Computed properties of In3Ga2P5 (I-4m2)

The starting structure is that of InP (F-43m), with 2/5 of the In replaced by Ga in one ordered arrangement.

Method
PBE: plane-wave DFT, gave the structure
HSE06: hybrid DFT, at the PBE geometry
PET-OMAD-S: machine-learned potential, relaxed for itself
r2SCAN+rVV10: meta-GGA DFT, relaxed for itself

Computing times, on virtual CPUs of a shared Intel Xeon (Granite Rapids) server
Method | k-points | One run
PBE | 7×7×7 | 3 min on 1 CPU
r2SCAN+rVV10 | 7×7×7 | 74 s on 1 CPU
HSE06 | 4×4×4 | 5.3 min on 2 CPUs
PET-OMAD-S | n/a | under 1 s on 1 CPU
One run is the wall time to compute the 10-atom cell from scratch, at fixed geometry with those k-points, plus any analysis of its bands, orbitals and charges, which differs between methods.

The formation energy's elemental references include orthorhombic P.

Properties
Property | PBE | HSE06 | PET-OMAD-S | r2SCAN+rVV10
Band gap (eV) | 0.67 | 1.49 | n/a | 1.29
Formation energy (eV/atom) | −0.295 | n/a | −0.262 | −0.391
Volume per atom (Å³) | 24.12 | n/a | 23.21 | 23.23
Bulk modulus (GPa) | 65 | n/a | 70 | 77
Harmonic-mean electron mass (m_e) | 0.060 | n/a | n/a | 0.106
Harmonic-mean hole mass (m_e) | 0.13 | n/a | n/a | 0.19
Shear modulus (GPa) | 37 | n/a | 34 | 41

In PBE the gap is direct; the valence edge is mainly P p; the conduction edge is mainly P s, Ga s and In s.

Stability
At 0 K, PBE finds no imaginary vibration at the zone centre.

Structure
{"space_group": "I-4m2 (No. 119)", "abc_angstrom": [4.076, 4.076, 29.038], "angles": [90, 90, 90], "sites": [["P", "4f", 0.5, 0, 0.1437], ["P", "2c", 0, 0.5, 0.25], ["P", "4f", 0, 0.5, 0.0533], ["Ga", "4e", 0, 0, 0.4015], ["In", "2a", 0, 0, 0], ["In", "4e", 0, 0, 0.197]]}

In has 4 P at 2.55 to 2.56 Å; Ga has 4 P at 2.42 Å.